Relaxed structures: KHgAs

The amount of Sn in KHgAs was varied, by putting it in place of one As atom in cells of 54, 24 and 12 atoms. In each cell the atoms and the lattice relaxed.

KHgAs (P63/mmc), relaxed in WC (GPAW):
{"group": "P6_3/mmc", "cell": {"a": 4.542, "c": 9.964}, "sites": [["As", "2c", "1/3", "2/3", 0.25], ["Hg", "2d", "1/3", "2/3", 0.75], ["K", "2a", 0, 0, 0]]}

KHgAs (P63/mmc), relaxed in LAK (VASP):
{"group": "P6_3/mmc", "cell": {"a": 4.653, "c": 9.976}, "sites": [["As", "2c", "1/3", "2/3", 0.25], ["Hg", "2d", "1/3", "2/3", 0.75], ["K", "2a", 0, 0, 0]]}

Sn substituting for As in KHgAs (P63/mmc), 5.56% Sn, spin-polarized, relaxed in PBEsol (our DFT code):
{"group": "R3m", "cell": {"a": 13.602, "c": 30.076}, "sites": [["As", "3a", 0, 0, 0.3616], ["As", "3a", 0, 0, 0.6941], ["As", "9b", 0.111, 0.5555, 0.8624], ["As", "9b", 0.111, 0.5555, 0.5269], ["As", "9b", 0.1111, 0.2221, 0.5276], ["As", "18c", 0.0021, 0.3335, 0.3612], ["Hg", "3a", 0, 0, 0.1935], ["Hg", "3a", 0, 0, 0.5277], ["Hg", "3a", 0, 0, 0.8619], ["Hg", "9b", 0.1043, 0.5521, 0.6942], ["Hg", "9b", 0.1108, 0.2216, 0.3611], ["Hg", "9b", 0.1111, 0.2221, 0.6943], ["Hg", "18c", 0, 0.3335, 0.8611], ["K", "9b", 0.2204, 0.4409, 0.778], ["K", "9b", 0.2205, 0.441, 0.6108], ["K", "9b", 0.2217, 0.1108, 0.2781], ["K", "9b", 0.2217, 0.1109, 0.7771], ["K", "9b", 0.2221, 0.4442, 0.1108], ["K", "9b", 0.2222, 0.4444, 0.2785], ["Sn", "3a", 0, 0, 0.0281]]}

Sn substituting for As in KHgAs (P63/mmc), 12.5% Sn, spin-polarized, relaxed in PBEsol (our DFT code):
{"group": "P-6m2", "cell": {"a": 9.094, "c": 10.128}, "sites": [["As", "1c", "1/3", "2/3", 0], ["As", "3j", 0.3337, 0.1668, 0], ["As", "3k", 0.0019, 0.5009, 0.5], ["Hg", "1a", 0, 0, 0], ["Hg", "1d", "1/3", "2/3", 0.5], ["Hg", "3j", 0.5004, 0.0009, 0], ["Hg", "3k", 0.3438, 0.1719, 0.5], ["K", "2i", "2/3", "1/3", 0.2477], ["K", "6n", 0.1686, 0.3371, 0.2459], ["Sn", "1b", 0, 0, 0.5]]}

Sn substituting for As in KHgAs (P63/mmc), 25% Sn, relaxed in PBEsol (our DFT code):
12
Lattice="4.5697 0 0 -2.2848 3.9574 0 0 0 20.4438" pbc="T T T"
Hg 2.297 1.31 2.388
As 0.013 2.629 2.358
K -2.272 3.948 4.833
Sn 2.297 1.31 7.461
Hg 0.013 2.629 8.028
K -2.272 3.948 10.478
As 0.013 2.629 12.931
Hg 2.297 1.31 12.956
K -2.272 3.948 15.412
As 2.297 1.31 17.873
Hg 0.013 2.629 17.884
K -2.272 3.948 20.351

Sn substituting for As in KHgAs (P63/mmc), 25% Sn, relaxed in WC (GPAW):
12
Lattice="4.5866 0 0 -2.2933 3.9722 0 0 0 20.4743" pbc="T T T"
Hg 2.306 1.315 2.394
As 0.013 2.639 2.362
K -2.281 3.963 4.843
Sn 2.306 1.315 7.474
Hg 0.013 2.639 8.03
K -2.281 3.963 10.495
As 0.013 2.639 12.946
Hg 2.306 1.315 12.978
K -2.281 3.963 15.435
As 2.306 1.315 17.898
Hg 0.013 2.639 17.912
K -2.281 3.963 20.383

Sn substituting for As in KHgAs (P63/mmc), 25% Sn, relaxed in LAK (VASP):
12
Lattice="4.7101 0 0 -2.355 4.0791 0 0 0 20.6058" pbc="T T T"
Hg 2.368 1.35 2.33
As 0.013 2.71 2.36
K -2.342 4.07 4.787
Sn 2.368 1.35 7.528
Hg 0.013 2.71 8.15
K -2.342 4.07 10.636
Hg 2.368 1.35 13.107
As 0.013 2.71 13.062
K -2.342 4.07 15.552
As 2.368 1.35 18.012
Hg 0.013 2.71 18.004
K -2.342 4.07 20.476
